Relaxed structures: HfTaC2

One point defect at a time was put into HfTaC2: Hf vacancy; Ta-on-Hf antisite; Ta vacancy. The perfect cell has 28 atoms. Its lattice was held, and the atoms relaxed.

A neutral Hf vacancy in HfTaC2 (R-3m), 28-atom cell, relaxed in r2SCAN (VASP):
{"group": "R-3", "cell": {"a": 8.486, "c": 15.77}, "sites": [["C", "6c", 0, 0, 0.2541], ["C", "18f", 0.0444, 0.8075, 0.9187], ["C", "18f", 0.0491, 0.8045, 0.4105], ["Hf", "18f", 0.0492, 0.806, 0.1668], ["Ta", "3a", 0, 0, 0], ["Ta", "18f", 0.049, 0.8169, 0.662]]}

A neutral Ta-on-Hf antisite in HfTaC2 (R-3m), 28-atom cell, relaxed in r2SCAN (VASP):
{"group": "R-3", "cell": {"a": 8.486, "c": 15.77}, "sites": [["C", "6c", 0, 0, 0.2531], ["C", "18f", 0.0463, 0.8118, 0.4147], ["C", "18f", 0.0476, 0.8094, 0.9195], ["Hf", "18f", 0.0479, 0.8092, 0.1666], ["Ta", "3a", 0, 0, 0], ["Ta", "3b", 0, 0, 0.5], ["Ta", "18f", 0.0463, 0.8084, 0.6666]]}

A neutral Ta vacancy in HfTaC2 (R-3m), 28-atom cell, relaxed in r2SCAN (VASP):
{"group": "R-3", "cell": {"a": 8.486, "c": 15.77}, "sites": [["C", "6c", 0, 0, 0.2505], ["C", "18f", 0.0444, 0.807, 0.4133], ["C", "18f", 0.0504, 0.7979, 0.9182], ["Hf", "3b", 0, 0, 0.5], ["Hf", "18f", 0.0507, 0.8163, 0.1629], ["Ta", "18f", 0.052, 0.8063, 0.6672]]}
